Relaxed structures: NaRuBi2O6

In NaRuBi2O6, one O atom in 18 (3-fold site) was replaced by N, S or Se. All runs used one cell of 30 atoms, in which the atoms and the lattice relaxed.

NaRuBi2O6 (R3), relaxed in r2SCAN:
{"group": "R3", "cell": {"a": 5.676, "c": 14.542}, "sites": [["Bi", "3a", 0, 0, 0.2727], ["Bi", "3a", 0, 0, 0.7827], ["Na", "3a", 0, 0, 0.9997], ["O", "9b", 0.0106, 0.397, 0.2187], ["O", "9b", 0.0744, 0.6838, 0.0635], ["Ru", "3a", 0, 0, 0.4828]]}

N substituting for O (3-fold site) in NaRuBi2O6 (R3), 1 in 18, relaxed in r2SCAN:
30
Lattice="-2.7922 4.8614 0.0236 2.913 4.9311 -0.0118 0.0913 -0.0174 -14.6366" pbc="T T T"
O 0.848 1.888 -13.737
O -1.361 3.329 -13.702
O 0.991 4.513 -13.739
Bi 0.218 6.53 -12.967
Ru 0.171 3.241 -12.481
O -0.893 1.887 -11.47
O 1.848 3.004 -11.5
O -0.453 4.854 -11.456
Bi -2.574 4.878 -10.67
Na 0.097 6.536 -9.799
O -1.938 6.125 -8.863
N 1.506 4.936 -8.764
O 0.879 8.321 -8.758
Bi 0.003 3.25 -7.96
Ru 2.789 4.935 -7.628
O -1.078 4.62 -6.555
O -0.524 1.579 -6.541
O 1.816 3.616 -6.454
Bi 0.015 6.523 -5.736
Na 0.006 3.285 -4.843
O -1.423 6.587 -3.955
O 0.772 5.157 -3.886
O 0.932 7.798 -3.912
Bi 2.917 4.927 -3.194
Ru 0.09 6.525 -2.668
O -0.992 5.22 -1.662
O 1.763 6.301 -1.665
O -0.525 8.126 -1.678
Bi 0.063 3.269 -0.899
Na -0.003 0.007 -0.02

N substituting for O (3-fold site) in NaRuBi2O6 (R3), 1 in 18, relaxed in PBEsol:
30
Lattice="-2.7997 4.8718 0.016 2.883 4.9199 -0.0096 0.0653 -0.0093 -14.6441" pbc="T T T"
O 0.806 1.907 -13.732
O -1.405 3.325 -13.711
O 0.932 4.523 -13.735
Bi 0.152 6.531 -12.961
Ru 0.116 3.253 -12.486
O -0.927 1.911 -11.476
O 1.793 3.026 -11.492
O -0.502 4.829 -11.466
Bi -2.668 4.872 -10.668
Na 0.051 6.536 -9.783
N 1.462 4.926 -8.789
O -1.971 6.156 -8.836
O 0.842 8.364 -8.788
Bi 0.007 3.267 -7.987
Ru 2.774 4.932 -7.627
O -1.09 4.64 -6.562
O -0.556 1.553 -6.548
O 1.811 3.605 -6.486
Bi 0.01 6.515 -5.756
Na 0.005 3.283 -4.85
O -1.445 6.595 -3.952
O 0.747 5.174 -3.909
O 0.899 7.798 -3.918
Bi 2.893 4.919 -3.191
Ru 0.065 6.528 -2.686
O -0.999 5.219 -1.679
O 1.728 6.298 -1.678
O -0.553 8.108 -1.687
Bi 0.044 3.265 -0.905
Na -0.002 0.007 -0.004

S substituting for O (3-fold site) in NaRuBi2O6 (R3), 1 in 18, relaxed in r2SCAN:
30
Lattice="-2.8363 4.91 -0.0212 2.8979 4.9453 -0.0815 0.1534 0.1501 -14.9302" pbc="T T T"
O 1.038 4.779 -14.193
O 1.004 2.145 -14.125
O -1.27 3.484 -14.135
Bi 0.284 6.77 -13.379
Ru 0.254 3.501 -12.905
O -0.716 2.079 -11.854
O 2.022 3.378 -11.928
O -0.443 5.089 -11.946
Bi -2.634 5.136 -11.007
Na -0.288 7.046 -10.099
S 1.17 5.132 -9.167
O 0.842 8.523 -8.936
O -1.923 6.243 -8.773
Bi -0.078 3.169 -7.941
Ru 0.083 9.825 -7.719
O 1.857 3.592 -6.668
O -0.599 1.51 -6.506
O -1.138 4.598 -6.515
Bi 0.028 6.519 -5.857
Na 0.023 3.263 -4.868
O 0.907 7.827 -4.058
O 0.763 5.199 -4.034
O -1.445 6.638 -4.031
Bi 0.105 9.855 -3.329
Ru 0.088 6.571 -2.797
O -0.988 5.247 -1.781
O 1.782 6.326 -1.818
O -0.518 8.179 -1.815
Bi 0.092 3.312 -1.019
Na -2.771 4.946 -0.057

S substituting for O (3-fold site) in NaRuBi2O6 (R3), 1 in 18, relaxed in PBEsol:
30
Lattice="-2.8335 4.9253 -0.0193 2.8892 4.9574 -0.0791 0.1527 0.1446 -14.8554" pbc="T T T"
O 1.027 4.778 -14.096
O 1.001 2.15 -14.04
O -1.269 3.476 -14.045
Bi 0.284 6.773 -13.282
Ru 0.251 3.495 -12.819
O -0.438 5.064 -11.851
O -0.704 2.11 -11.772
O 1.985 3.364 -11.845
Bi -2.621 5.13 -10.912
Na -0.297 7.065 -10.039
S 1.155 5.183 -9.103
O 0.818 8.59 -8.95
O -1.928 6.247 -8.749
Bi -0.089 3.187 -7.937
Ru 2.907 4.939 -7.666
O 1.865 3.596 -6.667
O -0.591 1.498 -6.473
O -1.149 4.615 -6.503
Bi 0.03 6.538 -5.853
Na 0.027 3.274 -4.84
O 0.765 5.222 -4.021
O -1.445 6.644 -4.012
O 0.889 7.845 -4.047
Bi 0.102 9.88 -3.312
Ru 0.085 6.587 -2.79
O -0.969 5.264 -1.775
O 1.773 6.352 -1.814
O -0.523 8.179 -1.807
Bi 0.09 3.311 -1.012
Na -2.765 4.957 -0.025

Se substituting for O (3-fold site) in NaRuBi2O6 (R3), 1 in 18, relaxed in r2SCAN:
30
Lattice="-2.8544 4.9648 0.1176 2.8352 4.9531 -0.0768 0.4908 -0.0687 -15.3982" pbc="T T T"
O 1.53 1.882 -14.691
O -0.846 3.049 -14.651
O 1.392 4.537 -14.68
Bi 0.698 6.44 -13.714
Ru 0.694 3.164 -13.443
O -0.196 4.643 -12.479
O -0.119 1.673 -12.369
O -0.393 8.109 -12.261
Bi -2.141 4.827 -11.357
Na -0.641 7.326 -10.047
Se 1.217 5.208 -9.619
O 0.779 8.595 -8.893
O -1.71 6.348 -8.371
Bi -0.082 3.254 -7.935
Ru 2.915 4.967 -7.854
O 1.819 3.793 -6.799
O -0.665 1.592 -6.604
O -1.107 4.569 -6.46
Bi 0.001 6.519 -5.901
Na 0.022 3.257 -4.876
O 0.745 5.244 -4.139
O -1.492 6.648 -3.976
O 0.862 7.854 -4.044
Bi 0.077 9.872 -3.288
Ru 0.086 6.571 -2.813
O 1.812 6.281 -1.891
O -0.938 5.19 -1.806
O -0.513 8.141 -1.78
Bi 0.144 3.233 -1.083
Na -2.661 4.891 0.049

Se substituting for O (3-fold site) in NaRuBi2O6 (R3), 1 in 18, relaxed in PBEsol:
30
Lattice="-2.8179 4.938 0.0774 2.8865 4.9775 -0.0888 0.4245 0.0156 -15.1381" pbc="T T T"
Na -2.223 4.931 -15.057
O 1.459 2.004 -14.382
O -0.895 3.182 -14.352
O 1.344 4.643 -14.41
Bi 0.68 6.585 -13.448
Ru 0.635 3.303 -13.148
O -0.18 4.785 -12.192
O -0.196 1.876 -12.06
O -0.423 8.213 -12.069
Bi -2.221 4.934 -11.052
Na -0.542 7.319 -9.984
Se 1.184 5.209 -9.469
O 0.858 8.609 -8.912
O -1.799 6.273 -8.548
Bi -0.049 3.214 -7.919
Ru 2.937 4.977 -7.762
O 1.875 3.676 -6.74
O -0.618 1.517 -6.538
O -1.12 4.598 -6.469
Bi 0.051 6.55 -5.868
Na 0.045 3.275 -4.838
O 0.808 5.233 -4.072
O 0.916 7.849 -4.059
O -1.413 6.638 -3.985
Bi 0.163 9.887 -3.284
Ru 0.143 6.579 -2.801
O 1.855 6.335 -1.869
O -0.881 5.229 -1.785
O -0.45 8.163 -1.794
Bi 0.178 3.271 -1.05
